Relaxed structures: NbMo4

Films of NbMo4 with (010) faces were cut to different thicknesses. Each has the bulk's composition, and bare surfaces. Indices refer to the conventional cell of the ordered crystal (Fmmm). On the cubic axes of the simpler crystal in which Nb and Mo aren't told apart, (010) is of the type {110}. The in-plane lattice was held at the bulk's, and all atoms relaxed.

NbMo4 (Fmmm), relaxed in r2SCAN:
{"group": "Fmmm", "cell": {"a": 3.177, "b": 4.508, "c": 22.423}, "sites": [["Mo", "8i", 0, 0, 0.103], ["Mo", "8i", 0, 0, 0.2991], ["Nb", "4b", 0, 0, 0.5]]}

NbMo4 (Fmmm), relaxed in PBEsol:
{"group": "Fmmm", "cell": {"a": 3.154, "b": 4.477, "c": 22.261}, "sites": [["Mo", "8i", 0, 0, 0.1029], ["Mo", "8i", 0, 0, 0.2991], ["Nb", "4b", 0, 0, 0.5]]}

The (010) surface of NbMo4 (Fmmm), 4.5 Å film, relaxed in r2SCAN:
10
Lattice="11.3235 0 0 -0.4455 3.1451 0 0 0 15.2386" pbc="T T F"
Nb 0 0 6.393
Mo 8.988 1.273 6.614
Mo 1.89 1.872 6.614
Mo 4.385 0.621 6.676
Mo 6.493 2.524 6.676
Mo 2.113 0.299 8.624
Mo 6.716 0.951 8.563
Mo 4.162 2.194 8.563
Mo 8.765 2.846 8.624
Nb -0.223 1.573 8.846

The (010) surface of NbMo4 (Fmmm), 4.5 Å film, relaxed in PBEsol:
10
Lattice="11.2418 0 0 -0.4423 3.1223 0 0 0 15.2386" pbc="T T F"
Nb 0 0 6.41
Mo 8.913 1.263 6.619
Mo 1.887 1.86 6.619
Mo 4.36 0.618 6.674
Mo 6.439 2.505 6.674
Mo 2.108 0.299 8.62
Mo 6.66 0.943 8.564
Mo 4.139 2.179 8.564
Mo 8.692 2.824 8.62
Nb -0.221 1.561 8.828

The (010) surface of NbMo4 (Fmmm), 6.7 Å film, relaxed in r2SCAN:
15
Lattice="11.3235 0 0 -0.4455 3.1451 0 0 0 17.4771" pbc="T T F"
Nb 0 0 6.384
Mo 4.449 0.63 6.604
Mo 8.831 1.251 6.575
Mo 2.047 1.894 6.575
Mo 6.429 2.515 6.604
Mo 2.216 0.314 8.739
Mo 6.673 0.945 8.739
Nb -0.223 1.573 8.739
Mo 4.205 2.2 8.739
Mo 8.662 2.831 8.739
Mo 4.449 0.63 10.873
Mo 8.831 1.251 10.902
Mo 2.047 1.894 10.902
Mo 6.429 2.515 10.873
Nb 0 0 11.093

The (010) surface of NbMo4 (Fmmm), 6.7 Å film, relaxed in PBEsol:
15
Lattice="11.2418 0 0 -0.4423 3.1223 0 0 0 17.4771" pbc="T T F"
Nb 0 0 6.416
Mo 4.421 0.626 6.614
Mo 8.768 1.242 6.592
Mo 2.031 1.88 6.592
Mo 6.378 2.496 6.614
Mo 2.201 0.312 8.739
Mo 6.622 0.938 8.739
Nb -0.221 1.561 8.739
Mo 4.177 2.184 8.739
Mo 8.598 2.81 8.739
Mo 4.421 0.626 10.863
Mo 8.768 1.242 10.885
Mo 2.031 1.88 10.885
Mo 6.378 2.496 10.863
Nb 0 0 11.061

The (010) surface of NbMo4 (Fmmm), 9.0 Å film, relaxed in r2SCAN:
20
Lattice="11.3235 0 0 -0.4455 3.1451 0 0 0 19.7157" pbc="T T F"
Nb 0 0 6.429
Mo 4.458 0.631 6.595
Mo 8.822 1.25 6.596
Mo 2.056 1.895 6.596
Mo 6.42 2.514 6.595
Mo 2.258 0.32 8.719
Mo 6.65 0.942 8.735
Nb -0.223 1.573 8.712
Mo 4.228 2.203 8.735
Mo 8.62 2.825 8.719
Nb 0 0 11.004
Mo 4.451 0.631 10.98
Mo 8.843 1.253 10.996
Mo 2.035 1.892 10.996
Mo 6.427 2.515 10.98
Mo 2.279 0.323 13.119
Mo 6.643 0.941 13.12
Mo 4.235 2.204 13.12
Mo 8.599 2.822 13.119
Nb -0.223 1.573 13.287

The (010) surface of NbMo4 (Fmmm), 9.0 Å film, relaxed in PBEsol:
20
Lattice="11.2418 0 0 -0.4423 3.1223 0 0 0 19.7157" pbc="T T F"
Nb 0 0 6.46
Mo 4.426 0.627 6.613
Mo 8.759 1.241 6.617
Mo 2.04 1.881 6.617
Mo 6.374 2.495 6.613
Mo 2.24 0.317 8.73
Mo 6.602 0.935 8.744
Nb -0.221 1.561 8.722
Mo 4.198 2.187 8.744
Mo 8.56 2.805 8.73
Nb 0 0 10.994
Mo 4.419 0.626 10.972
Mo 8.781 1.244 10.986
Mo 2.019 1.878 10.986
Mo 6.381 2.496 10.972
Mo 2.261 0.32 13.099
Mo 6.595 0.934 13.102
Mo 4.205 2.188 13.102
Mo 8.538 2.802 13.099
Nb -0.221 1.561 13.256
